Computed properties of C17H10N5O8Te4 (P-1)

C17H10N5O8Te4 was derived from C17H10N5O8S4 (P-1) by replacing S by Te.

The geometry is from rVV10 (our DFT code, 420 eV cutoff) under symmetry constraints. Single-point runs followed with the hybrid HSE06+D3(BJ) (VASP).

Computing times, on virtual CPUs of a shared AMD EPYC server
Method | k-points | One run
rVV10 (our DFT code) | 3×2×2 | 1.9 min on 4 CPUs
r2SCAN+D3(BJ) (our DFT code) | 3×2×2 | 93 s on 6 CPUs
mTASK (VASP) | 3×2×2 | not given
HSE12s (our DFT code) | 2×2×2 | 3.2 min on 8 CPUs
HSE06+D3(BJ) (our DFT code) | 2×2×2 | 4.1 min on 8 CPUs
HSE06+D3(BJ) (VASP) | 2×2×2 | not given
One run is the wall time to compute the 88-atom cell from scratch, at fixed geometry with those k-points, plus any analysis of its bands, orbitals and charges, which differs between methods. Semilocal runs correct the energies, forces and stresses of HSE12s (our DFT code), HSE06+D3(BJ) (our DFT code) and HSE06+D3(BJ) (VASP) for a coarse k-mesh, and a single run's time leaves them out.

An atom moved by 1.0 Å as the cell relaxed, so its bonds may not be those that it was built with. Spin-orbit coupling is left out of the properties listed below, though the crystal holds Te. The formation energy's elemental references include diamond-cubic C. The HSE06+D3(BJ) k-mesh is coarse, which can put its gap about 0.05 eV off.

The crystal is triclinic (P-1). Its primitive cell in extended XYZ format, in Å:
88
Lattice="9.2349 -0.4008 0.0286 3.9067 10.6288 -0.3358 4.6805 -0.8623 11.3383" pbc="T T T"
H 10.116 5.836 3.128
H 7.706 3.53 7.903
H 10.536 6.03 7.258
H 7.286 3.336 3.773
H 12.45 4.981 3.614
H 5.372 4.385 7.417
H 12.756 5.198 6.416
H 5.066 4.167 4.615
H 7.972 6.137 3.344
H 9.85 3.229 7.687
H 8.821 0.737 9.682
H 9.001 8.629 1.35
H 7.201 0.317 7.794
H 10.621 9.049 3.237
H 6.5 0.065 11.154
H 11.322 9.301 -0.123
H 1.248 2.53 0.35
H 16.574 6.835 10.681
H 9.306 0.798 0.174
H 8.516 8.568 10.857
C 11.78 5.332 4.391
C 6.042 4.034 6.64
C 11.937 5.436 5.752
C 5.886 3.93 5.279
C 9.882 6.157 5.24
C 7.94 3.209 5.792
C 8.544 6.704 5.329
C 9.278 2.662 5.702
C 7.697 6.652 4.265
C 10.125 2.714 6.766
C 6.097 8.264 6.175
C 11.725 1.102 4.856
C 14.402 8.669 6.815
C 3.42 0.696 4.216
C 9.019 0.04 8.866
C 8.803 9.326 2.165
C 8.172 -0.178 7.846
C 9.65 9.544 3.185
C 9.027 5.425 0.687
C 8.795 3.941 10.344
C 8.333 4.191 1.319
C 9.489 5.175 9.713
C 7.584 3.313 0.473
C 10.238 6.053 10.558
C 12.065 2.704 10.413
C 5.757 6.662 0.618
C 12.775 3.933 9.776
C 5.047 5.432 1.255
C 13.523 4.785 10.634
C 4.299 4.58 0.397
C 5.468 1.155 9.701
C 12.354 8.211 1.331
C 5.674 0.785 11.089
C 12.149 8.581 -0.058
N 10.515 5.787 4.096
N 7.307 3.579 6.935
N 10.757 5.941 6.251
N 7.065 3.425 4.78
N 6.994 2.132 1.056
N 10.828 7.233 9.975
N 14.104 5.98 10.055
N 3.718 3.386 0.976
N 5.311 1.412 8.577
N 12.511 7.953 2.454
O 9.733 6.136 1.439
O 8.089 3.23 9.592
O 8.518 4.04 2.547
O 9.304 5.326 8.485
O 11.322 2.047 9.663
O 6.5 7.319 1.368
O 12.597 4.118 8.554
O 5.225 5.248 2.478
O 6.534 2.188 2.222
O 11.289 7.178 8.809
O 6.987 1.067 0.385
O 10.835 8.298 10.646
O 14.811 5.867 9.026
O 3.011 3.499 2.005
O 13.871 7.074 10.609
O 3.951 2.291 0.422
Te 7.924 7.718 7.09
Te 9.898 1.647 3.942
Te 5.825 7.517 4.21
Te 11.997 1.849 6.821
Te 10.887 -0.876 8.91
Te 6.935 10.242 2.121
Te 12.526 9.159 5.932
Te 5.296 0.206 5.099

Band gap (eV): rVV10 gives 0.75, HSE06+D3(BJ) gives 1.06
Formation energy (eV/atom): rVV10 gives −0.084
Volume per atom (Å³): rVV10 gives 12.81
Bulk modulus (GPa): rVV10 gives 16

In rVV10 the gap is nearly direct; the valence edge is mainly Te p and C p; the conduction edge is mainly Te p and C p. The machine-learned potential SevenNet-0+D3(BJ) has no result, as its relaxation didn't settle in 90 steps.

At 0 K, rVV10 finds no imaginary vibration at the zone centre.